Relaxed structures: InAl2N3

The amount of Pb in InAl2N3 was varied, by putting it in place of one Al atom (site 2 of 4) in cells of 48 and 12 atoms. In each cell the atoms and the lattice relaxed.

Pb substituting for Al (site 2 of 4) in InAl2N3 (P3m1), 6.25% Pb, relaxed in r2SCAN (VASP):
{"group": "P3m1", "cell": {"a": 6.536, "c": 16.071}, "sites": [["Al", "1a", 0, 0, 0.0194], ["Al", "1b", "1/3", "2/3", 0.1713], ["Al", "1b", "1/3", "2/3", 0.4836], ["Al", "3d", 0.0017, 0.5009, 0.0174], ["Al", "3d", 0.3403, 0.1701, 0.4882], ["Al", "3d", 0.3408, 0.1704, 0.168], ["Al", "3d", 0.501, 0.0021, 0.3277], ["In", "1a", 0, 0, 0.6559], ["In", "1b", "1/3", "2/3", 0.8474], ["In", "3d", 0.0023, 0.5011, 0.6591], ["In", "3d", 0.3319, 0.166, 0.8471], ["N", "1a", 0, 0, 0.1388], ["N", "1a", 0, 0, 0.4637], ["N", "1a", 0, 0, 0.7901], ["N", "1b", "1/3", "2/3", 0.2914], ["N", "1b", "1/3", "2/3", 0.5998], ["N", "1b", "1/3", "2/3", 0.9844], ["N", "3d", 0, 0.5, 0.7922], ["N", "3d", 0.0026, 0.5013, 0.1351], ["N", "3d", 0.3325, 0.1663, 0.9857], ["N", "3d", 0.3376, 0.1688, 0.6031], ["N", "3d", 0.3714, 0.1857, 0.2855], ["N", "3d", 0.5006, 0.0011, 0.4465], ["Pb", "1a", 0, 0, 0.3271]]}

Pb substituting for Al (site 2 of 4) in InAl2N3 (P3m1), 6.25% Pb, relaxed in PBEsol (VASP):
{"group": "P3m1", "cell": {"a": 6.539, "c": 16.049}, "sites": [["Al", "1a", 0, 0, 0.0187], ["Al", "1b", "1/3", "2/3", 0.1708], ["Al", "1b", "1/3", "2/3", 0.4839], ["Al", "3d", 0.0018, 0.5009, 0.0168], ["Al", "3d", 0.3404, 0.1702, 0.1674], ["Al", "3d", 0.3405, 0.1703, 0.4883], ["Al", "3d", 0.5006, 0.0013, 0.3276], ["In", "1a", 0, 0, 0.6566], ["In", "1b", "1/3", "2/3", 0.8473], ["In", "3d", 0.0022, 0.5011, 0.6595], ["In", "3d", 0.332, 0.166, 0.8471], ["N", "1a", 0, 0, 0.1387], ["N", "1a", 0, 0, 0.4634], ["N", "1a", 0, 0, 0.7905], ["N", "1b", "1/3", "2/3", 0.2915], ["N", "1b", "1/3", "2/3", 0.6007], ["N", "1b", "1/3", "2/3", 0.984], ["N", "3d", 0.0027, 0.5014, 0.135], ["N", "3d", 0.3326, 0.1663, 0.9854], ["N", "3d", 0.3372, 0.1686, 0.6037], ["N", "3d", 0.3702, 0.1851, 0.2856], ["N", "3d", 0.5, 0.0001, 0.7924], ["N", "3d", 0.5005, 0.0009, 0.4468], ["Pb", "1a", 0, 0, 0.327]]}

Pb substituting for Al (site 2 of 4) in InAl2N3 (P3m1), 25% Pb, spin-polarized, relaxed in r2SCAN (VASP):
12
Lattice="1.6596 -2.8744 0 1.6596 2.8744 0 0 0 17.0594" pbc="T T T"
Al 1.66 -0.958 0.113
N 1.66 -0.958 1.992
Al 1.66 0.958 2.526
N 1.66 0.958 4.393
Pb 1.66 -0.958 5.551
N 1.66 -0.958 8.282
Al 1.66 0.958 8.714
N 1.66 0.958 10.593
In 1.66 -0.958 11.433
N 1.66 -0.958 13.587
In 1.66 0.958 14.439
N 1.66 0.958 16.639

Pb substituting for Al (site 2 of 4) in InAl2N3 (P3m1), 25% Pb, spin-polarized, relaxed in PBEsol (VASP):
12
Lattice="1.6604 -2.8759 0 1.6604 2.8759 0 0 0 16.8655" pbc="T T T"
Al 1.66 -0.959 0.119
N 1.66 -0.959 2.008
Al 1.66 0.959 2.525
N 1.66 0.959 4.407
Pb 1.66 -0.959 5.545
N 1.66 -0.959 8.091
Al 1.66 0.959 8.568
N 1.66 0.959 10.447
In 1.66 -0.959 11.275
N 1.66 -0.959 13.428
In 1.66 0.959 14.267
N 1.66 0.959 16.465
